Crystal record: Ca2MgIn3Zn6 (I4mm)

This crystal was derived from CaMg2Au3 (P4/mmm) by replacing Au by Ag, then replacing Ag by Zn, then replacing 75% of the Mg by In in an ordered pattern.

How was it computed?
r2SCAN: meta-GGA DFT, gave the structure
PBEsol: plane-wave DFT, relaxed for itself
PET-OMAD-S: machine-learned potential, relaxed for itself

Computing times, on virtual CPUs of a shared AMD EPYC server
Method | k-points | One run
r2SCAN | 7×7×7 | 2.1 min on 1 CPU
PBEsol | 7×7×7 | 92 s on 1 CPU
PET-OMAD-S | n/a | under 1 s on 1 CPU
One run is the wall time to compute the 12-atom cell from scratch, at fixed geometry with those k-points, plus any analysis of its bands, orbitals and charges, which differs between methods.

A machine-learned potential finds that this structure, once disturbed, distorts and gains at least 6 meV per atom. The density of states is a broadened average over interpolated bands, and can be 20% or more from the value at the Fermi level itself.

Where are the atoms?
data_Ca2MgIn3Zn6
_symmetry_space_group_name_H-M 'I4mm'
_symmetry_Int_Tables_number 107
_cell_length_a 5.047
_cell_length_b 5.047
_cell_length_c 19.629
_cell_angle_alpha 90
_cell_angle_beta 90
_cell_angle_gamma 90
loop_
_atom_site_label
_atom_site_fract_x
_atom_site_fract_y
_atom_site_fract_z
In1 0 0 0.1702
In2 0 0 0.6739
In3 0 0 0.328
Mg1 0 0 0.8284
Ca1 0 0 0.0016
Ca2 0 0 0.4988
Zn1 0 0.5 0.2514
Zn2 0 0.5 0.1004
Zn3 0 0.5 0.3978

What does the calculation predict?
Property | Method and value
Formation energy (eV/atom) | r2SCAN gives −0.086, PBEsol gives −0.080, PET-OMAD-S gives −0.087
Volume per atom (Å³) | r2SCAN gives 20.83, PBEsol gives 20.37, PET-OMAD-S gives 20.36
Density of states within 0.4 eV of E_F (states/eV per atom) | r2SCAN gives 0.35, PBEsol gives 0.37

It has no band gap in r2SCAN.

What is known of its stability?
At 0 K, r2SCAN finds it unstable, with imaginary vibration at the zone centre (down to 37i cm⁻¹).